Relaxed structures: HgGeSe

Films of HgGeSe with (11-20) faces were cut to different thicknesses. Each has the bulk's composition, and bare surfaces. The in-plane lattice was held at the bulk's, and all atoms relaxed.

HgGeSe (P3m1), relaxed in PBEsol (GPAW):
{"group": "P3m1", "cell": {"a": 3.822, "c": 5.486}, "sites": [["Ge", "1b", "1/3", "2/3", 0.3376], ["Hg", "1a", 0, 0, 0.9884], ["Se", "1c", "2/3", "1/3", 0.6002]]}

The (11-20) surface of HgGeSe (P3m1), 3.9 Å film, relaxed in PBEsol (GPAW):
6
Lattice="5.4865 0 0 0 6.6193 0 0 0 14.9627" pbc="T T F"
Se 2.397 5.434 6.4
Ge 3.386 1.179 6.458
Hg 0.108 0.006 7.243
Hg 0.108 3.316 7.72
Ge 3.386 4.489 8.504
Se 2.397 2.124 8.563

The (11-20) surface of HgGeSe (P3m1), 5.9 Å film, relaxed in PBEsol (GPAW):
9
Lattice="5.4865 0 0 0 6.6193 0 0 0 16.9254" pbc="T T F"
Hg 5.222 3.561 6.086
Se 2.204 5.584 6.61
Ge 3.8 0.882 6.835
Se 2.381 2.127 8.463
Ge 3.545 4.51 8.463
Hg 0.269 6.407 8.463
Ge 3.8 0.882 10.09
Se 2.204 5.584 10.315
Hg 5.222 3.561 10.839

The (11-20) surface of HgGeSe (P3m1), 7.9 Å film, relaxed in PBEsol (GPAW):
12
Lattice="5.4865 0 0 0 6.6193 0 0 0 18.8881" pbc="T T F"
Hg 5.333 3.446 6.216
Ge 3.552 1.017 6.62
Se 2.293 5.468 6.67
Hg 0.108 6.592 8.001
Se 2.319 2.18 8.485
Ge 3.665 4.464 8.516
Ge 3.665 1.155 10.372
Se 2.319 5.49 10.403
Hg 0.108 3.283 10.887
Se 2.293 2.159 12.218
Ge 3.552 4.326 12.269
Hg 5.333 0.136 12.672

The (11-20) surface of HgGeSe (P3m1), 9.8 Å film, relaxed in PBEsol (GPAW):
15
Lattice="5.4865 0 0 0 6.6193 0 0 0 20.8508" pbc="T T F"
Se 2.28 5.52 6.611
Ge 3.731 1.023 6.669
Hg 5.437 3.444 6.801
Hg 0.14 6.572 8.204
Se 2.454 2.127 8.523
Ge 3.397 4.546 8.582
Ge 3.848 1.114 10.425
Hg 5.484 3.247 10.425
Se 1.706 5.438 10.425
Se 2.454 2.127 12.328
Ge 3.397 4.546 12.269
Hg 0.14 6.572 12.647
Hg 5.437 3.444 14.05
Ge 3.731 1.023 14.182
Se 2.28 5.52 14.24
